Relaxed structures: Cs2Rb2BeAsP

Biaxial strain was applied to Cs2Rb2BeAsP in the (0001) plane. Positive strain is tensile. The atoms and the rest of the lattice relaxed, so that the only stress is the imposed one.

Cs2Rb2BeAsP (R3m), relaxed in r2SCAN+D3(BJ)-ATM:
{"group": "R3m", "cell": {"a": 5.898, "c": 27.242}, "sites": [["As", "3a", 0, 0, 0.0743], ["Be", "3a", 0, 0, 0.9982], ["Cs", "3a", 0, 0, 0.2091], ["Cs", "3a", 0, 0, 0.7936], ["P", "3a", 0, 0, 0.9256], ["Rb", "3a", 0, 0, 0.3691], ["Rb", "3a", 0, 0, 0.6302]]}

Cs2Rb2BeAsP (R3m), +0.75% biaxial strain in the (0001) plane, relaxed in r2SCAN:
{"group": "R3m", "cell": {"a": 5.989, "c": 27.312}, "sites": [["As", "3a", 0, 0, 0.0743], ["Be", "3a", 0, 0, 0.9981], ["Cs", "3a", 0, 0, 0.2094], ["Cs", "3a", 0, 0, 0.7932], ["P", "3a", 0, 0, 0.9254], ["Rb", "3a", 0, 0, 0.3704], ["Rb", "3a", 0, 0, 0.6292]]}

Cs2Rb2BeAsP (R3m), +0.75% biaxial strain in the (0001) plane, relaxed in PBEsol:
{"group": "R3m", "cell": {"a": 5.899, "c": 26.906}, "sites": [["As", "3a", 0, 0, 0.9245], ["Be", "3a", 0, 0, 0.002], ["Cs", "3a", 0, 0, 0.2069], ["Cs", "3a", 0, 0, 0.7904], ["P", "3a", 0, 0, 0.0758], ["Rb", "3a", 0, 0, 0.372], ["Rb", "3a", 0, 0, 0.6284]]}

Cs2Rb2BeAsP (R3m), +0.75% biaxial strain in the (0001) plane, relaxed in r2SCAN+D3(BJ)-ATM:
{"group": "R3m", "cell": {"a": 5.943, "c": 27.155}, "sites": [["As", "3a", 0, 0, 0.0746], ["Be", "3a", 0, 0, 0.9981], ["Cs", "3a", 0, 0, 0.2093], ["Cs", "3a", 0, 0, 0.7933], ["P", "3a", 0, 0, 0.9253], ["Rb", "3a", 0, 0, 0.3699], ["Rb", "3a", 0, 0, 0.6295]]}

Cs2Rb2BeAsP (R3m), +1.5% biaxial strain in the (0001) plane, relaxed in r2SCAN:
{"group": "R3m", "cell": {"a": 6.034, "c": 27.227}, "sites": [["As", "3a", 0, 0, 0.9255], ["Be", "3a", 0, 0, 0.002], ["Cs", "3a", 0, 0, 0.207], ["Cs", "3a", 0, 0, 0.7904], ["P", "3a", 0, 0, 0.0749], ["Rb", "3a", 0, 0, 0.3714], ["Rb", "3a", 0, 0, 0.6288]]}

Cs2Rb2BeAsP (R3m), +1.5% biaxial strain in the (0001) plane, relaxed in PBEsol:
{"group": "R3m", "cell": {"a": 5.943, "c": 26.825}, "sites": [["As", "3a", 0, 0, 0.0758], ["Be", "3a", 0, 0, 0.998], ["Cs", "3a", 0, 0, 0.2098], ["Cs", "3a", 0, 0, 0.7928], ["P", "3a", 0, 0, 0.9239], ["Rb", "3a", 0, 0, 0.3724], ["Rb", "3a", 0, 0, 0.6274]]}

Cs2Rb2BeAsP (R3m), +1.5% biaxial strain in the (0001) plane, relaxed in r2SCAN+D3(BJ)-ATM:
{"group": "R3m", "cell": {"a": 5.987, "c": 27.07}, "sites": [["As", "3a", 0, 0, 0.0748], ["Be", "3a", 0, 0, 0.9981], ["Cs", "3a", 0, 0, 0.2095], ["Cs", "3a", 0, 0, 0.793], ["P", "3a", 0, 0, 0.925], ["Rb", "3a", 0, 0, 0.3707], ["Rb", "3a", 0, 0, 0.6289]]}

Cs2Rb2BeAsP (R3m), +2.25% biaxial strain in the (0001) plane, relaxed in r2SCAN:
{"group": "R3m", "cell": {"a": 6.078, "c": 27.144}, "sites": [["As", "3a", 0, 0, 0.9252], ["Be", "3a", 0, 0, 0.002], ["Cs", "3a", 0, 0, 0.2073], ["Cs", "3a", 0, 0, 0.7902], ["P", "3a", 0, 0, 0.0752], ["Rb", "3a", 0, 0, 0.3721], ["Rb", "3a", 0, 0, 0.628]]}

Cs2Rb2BeAsP (R3m), +2.25% biaxial strain in the (0001) plane, relaxed in PBEsol:
{"group": "R3m", "cell": {"a": 5.986, "c": 26.747}, "sites": [["As", "3a", 0, 0, 0.076], ["Be", "3a", 0, 0, 0.9979], ["Cs", "3a", 0, 0, 0.21], ["Cs", "3a", 0, 0, 0.7926], ["P", "3a", 0, 0, 0.9236], ["Rb", "3a", 0, 0, 0.3731], ["Rb", "3a", 0, 0, 0.6267]]}

Cs2Rb2BeAsP (R3m), +2.25% biaxial strain in the (0001) plane, relaxed in r2SCAN+D3(BJ)-ATM:
{"group": "R3m", "cell": {"a": 6.031, "c": 26.987}, "sites": [["As", "3a", 0, 0, 0.9249], ["Be", "3a", 0, 0, 0.0019], ["Cs", "3a", 0, 0, 0.2073], ["Cs", "3a", 0, 0, 0.7902], ["P", "3a", 0, 0, 0.0753], ["Rb", "3a", 0, 0, 0.3718], ["Rb", "3a", 0, 0, 0.6285]]}

Cs2Rb2BeAsP (R3m), +2.25% biaxial strain in the (0001) plane, other dimensions held, relaxed in r2SCAN:
{"group": "R3m", "cell": {"a": 6.078, "c": 27.4}, "sites": [["As", "3a", 0, 0, 0.9258], ["Be", "3a", 0, 0, 0.002], ["Cs", "3a", 0, 0, 0.2071], ["Cs", "3a", 0, 0, 0.7904], ["P", "3a", 0, 0, 0.0746], ["Rb", "3a", 0, 0, 0.3716], ["Rb", "3a", 0, 0, 0.6284]]}

Cs2Rb2BeAsP (R3m), +2.25% biaxial strain in the (0001) plane, other dimensions held, relaxed in PBEsol:
{"group": "R3m", "cell": {"a": 5.986, "c": 26.99}, "sites": [["As", "3a", 0, 0, 0.0755], ["Be", "3a", 0, 0, 0.9979], ["Cs", "3a", 0, 0, 0.2098], ["Cs", "3a", 0, 0, 0.7928], ["P", "3a", 0, 0, 0.9241], ["Rb", "3a", 0, 0, 0.3728], ["Rb", "3a", 0, 0, 0.6272]]}

Cs2Rb2BeAsP (R3m), +2.25% biaxial strain in the (0001) plane, other dimensions held, relaxed in r2SCAN+D3(BJ)-ATM:
{"group": "R3m", "cell": {"a": 6.031, "c": 27.241}, "sites": [["As", "3a", 0, 0, 0.9255], ["Be", "3a", 0, 0, 0.002], ["Cs", "3a", 0, 0, 0.207], ["Cs", "3a", 0, 0, 0.7904], ["P", "3a", 0, 0, 0.0748], ["Rb", "3a", 0, 0, 0.3714], ["Rb", "3a", 0, 0, 0.6289]]}
